TaWZr2C4 (R-3m)

TaWZr2C4 was derived from NbWTi2C4 (R-3m; itself made from WTi3C4 by substitution) by replacing Nb by V, then replacing Ti by Zr, then replacing V by Ta.

Method
r2SCAN: meta-GGA DFT (VASP), gave the structure
PBEsol: plane-wave DFT (VASP), relaxed for itself
PET-MAD-S 1.6: machine-learned potential, relaxed for itself
N12: plane-wave DFT (VASP), relaxed for itself

Computing times, on virtual CPUs of a shared Intel Xeon server
Method | k-points | One run
r2SCAN (VASP) | 13×13×13 | 4.4 min on 6 CPUs
PBEsol (VASP) | 13×13×13 | 2.1 min on 4 CPUs
N12 (VASP) | 13×13×13 | 3.1 min on 4 CPUs
PET-MAD-S 1.6 | n/a | under 1 s on 1 CPU
One run is the wall time to compute the 8-atom cell from scratch, at fixed geometry with those k-points, plus any analysis of its bands, orbitals and charges, which differs between methods.

The formation energy's elemental references include diamond-cubic C. N12 is a nonseparable gradient functional of the Minnesota family, fitted to molecules and solids. The density of states is a broadened average over interpolated bands, and can be 20% or more from the value at the Fermi level itself.

Structure
The crystal is trigonal (R-3m). Its primitive cell in extended XYZ format, in Å:
8
Lattice="-3.2117 0 0 -1.6059 -2.7814 0 1.6059 0.9271 10.5324" pbc="T T T"
C -3.212 -1.854 6.528
C -1.606 -0.927 9.334
C -1.606 -0.927 1.198
C 0 0 4.005
Zr -3.212 -1.854 2.592
Zr 0 0 7.94
Ta -1.606 -0.927 5.266
W 0 0 0

Properties
Formation energy (eV/atom): r2SCAN gives −0.740, PBEsol gives −0.670, PET-MAD-S 1.6 gives −0.710, N12 gives −0.643
Volume per atom (Å³): r2SCAN gives 11.76, PBEsol gives 11.53, PET-MAD-S 1.6 gives 11.78, N12 gives 11.29
Bulk modulus (GPa): PET-MAD-S 1.6 gives 246
Density of states at E_F (states/eV per atom): r2SCAN gives 0.29, PBEsol gives 0.30, N12 gives 0.29

It has no band gap in r2SCAN, and the states at the Fermi level are mainly W d, Ta d and Zr d.

Stability
At 0 K, PET-MAD-S 1.6 finds it unstable, with imaginary vibration in a supercell of 32 atoms (down to 120i cm⁻¹).